Crystal record: La4Ti4SiGeO18 (Cm)

La4Ti4SiGeO18 was modelled from La2Ti2SiO9 (C2/m) by replacing 50% of the Si by Ge in an ordered pattern.

Structure relaxed by HSE06 in a DFT program. Relaxed separately: r2SCAN and the machine-learned potential MACE-MPA-0.

Computing times, on virtual CPUs of a shared AMD EPYC server
Method | k-points | One run
HSE06 | 3×3×2 | 1.7 min on 2 CPUs
r2SCAN | 4×4×3 | 2.7 min on 1 CPU
r2SCAN+D3(BJ)-ATM | 4×4×3 | 2.8 min on 12 CPUs
HISS | 3×3×2 | 1.9 min on 2 CPUs
MACE-MPA-0 | n/a | under 1 s on 1 CPU
One run is the wall time to compute the 28-atom cell from scratch, at fixed geometry with those k-points, plus any analysis of its bands, orbitals and charges, which differs between methods. Semilocal runs correct the energies, forces and stresses of HSE06 and HISS for a coarse k-mesh, and a single run's time leaves them out.

A machine-learned potential finds that this structure, once disturbed, distorts and gains at least 6 meV per atom. The HSE06 k-mesh is coarse, which can put its gap about 0.05 eV off.

The crystal is monoclinic (Cm). Its primitive cell in extended XYZ format, in Å:
28
Lattice="8.5127 -2.8849 -0.0078 8.5127 2.8849 -0.0078 -2.768 0 7.1766" pbc="T T T"
O 7.088 -1.27 3.576
O 7.088 1.27 3.576
O -0.007 0 1.284
O 14.426 0 5.926
O 1.856 0 5.972
O 12.596 0 0.808
O 5.125 0 1.726
O 8.969 0 5.443
O 5.787 0 5.861
O 8.451 0 1.323
O 10.507 -1.388 0.12
O 3.846 1.506 7.099
O 3.846 -1.506 7.099
O 10.507 1.388 0.12
O 9.859 -1.362 3.443
O 4.324 1.379 3.75
O 4.324 -1.379 3.75
O 9.859 1.362 3.443
Ge 5.713 0 0.108
Si 8.579 0 7.005
Ti 8.552 -1.501 0.015
Ti 8.552 1.501 0.015
Ti 5.562 0 3.992
Ti 8.615 0 3.204
La -0.16 0 4.971
La 14.363 0 2.198
La 2.692 0 2.254
La 11.454 0 4.995

At 0 K, HSE06 finds it unstable, with imaginary vibration at the zone centre (down to 48i cm⁻¹).

Property | HSE06 | r2SCAN | MACE-MPA-0
Band gap (eV) | 4.37 | 3.09 | n/a
Formation energy (eV/atom) | −3.252 | −3.389 | −3.277
Volume per atom (Å³) | 12.58 | 12.64 | 13.02

In HSE06 the gap is nearly direct.